Computed properties of Pb2CdHg3Se2Te4 (Cm)

Pb2CdHg3Se2Te4 was modelled from PbCd2SeTe2 (Cm; itself made from CdTe by substitution) by replacing 75% of the Cd by Hg in an ordered pattern.

Method
VASP relaxed the cell in r2SCAN, with PBE PAW potentials (Se, Cd, Te, Hg, Pb_d), a 450 eV cutoff, Gaussian smearing of 0.02 eV. That geometry also served for the hybrid PBE0 (VASP). A copy was also relaxed with PBEsol (VASP).

Computing times, on virtual CPUs of a shared Intel Xeon server
Method | k-points | One run
r2SCAN (VASP) | 6×6×3 | 4.9 min on 6 CPUs
PBEsol (VASP) | 6×6×3 | 4.6 min on 2 CPUs
LAK (VASP) | 6×6×3 | 19 min on 2 CPUs
PBE0 (VASP) | 3×3×1 | 5.5 min on 4 CPUs
One run is the wall time to compute the 12-atom cell from scratch, at fixed geometry with those k-points, plus any analysis of its bands, orbitals and charges, which differs between methods.

The PBE0 k-mesh misses a band edge, which was reached by a step of 0.46 eV along the r2SCAN bands. Spin-orbit coupling is left out of the properties listed below, though the crystal holds Hg, Pb and Te.

Structure
The crystal is monoclinic (Cm). Its primitive cell in POSCAR format:
Pb2CdHg3Se2Te4
1.0
0 -4.5295 0
8.3805 2.2648 1.0843
-4.406 0 10.1296
Se Cd Hg Te Pb
2 1 3 4 2
Direct
0.5199 0.0398 0.4159
0.1859 0.3718 0.744
0.9872 0.9744 0.9574
0.6303 0.2605 0.2818
0.3131 0.6261 0.6381
0.7322 0.4645 0.8712
0.7973 0.5947 0.4729
0.4758 0.9517 0.7986
0.8628 0.7256 0.085
0.1421 0.2842 0.1378
0.3458 0.6916 0.2704
0.0075 0.0151 0.5769

Properties
Property | Method and value
Band gap (eV) | r2SCAN gives 0.83, PBE0 gives 1.89, PBEsol gives 0.54
Formation energy (eV/atom) | r2SCAN gives −0.344, PBEsol gives −0.234
Volume per atom (Å³) | r2SCAN gives 33.85, PBEsol gives 32.42
Harmonic-mean electron mass (m_e) | r2SCAN gives 0.236, PBEsol gives 0.199

In r2SCAN the gap is indirect.

Stability
At 0 K, the machine-learned potential PET-MAD-S 1.6 finds a vibration that is very soft or unstable. Its r2SCAN energy of mixing from PbCd2SeTe2 and PbHg2SeTe2 in the Cm structure is +3 meV/atom.